Relaxed structures: InGaSSe

Sheets with different numbers of (0001) layers were taken from layered InGaSSe, stacked as in the bulk. Indices refer to the conventional cell of the ordered crystal (R3m). Each sheet stands free in vacuum, and its atoms and in-plane lattice relaxed.

InGaSSe (R3m), relaxed in PBE+D3(BJ) (VASP):
{"group": "R3m", "cell": {"a": 3.82, "c": 23.996}, "sites": [["Ga", "3a", 0, 0, 0.9993], ["In", "3a", 0, 0, 0.8899], ["S", "3a", 0, 0, 0.1722], ["Se", "3a", 0, 0, 0.3809]]}

A sheet of InGaSSe (R3m), 3 layers, relaxed in PBE+D3(BJ) (VASP):
12
Lattice="3.8203 0 0 -1.9101 3.3084 0 0 0 33.9753" pbc="T T F"
Se 0 2.206 6.476
Ga 0 0 7.645
In 0 0 10.271
S 0 2.206 11.488
Se 1.91 1.103 14.483
Ga 0 2.206 15.646
In 0 2.206 18.271
S 1.91 1.103 19.487
Se 0 0 22.485
Ga 1.91 1.103 23.65
In 1.91 1.103 26.276
S 0 0 27.498
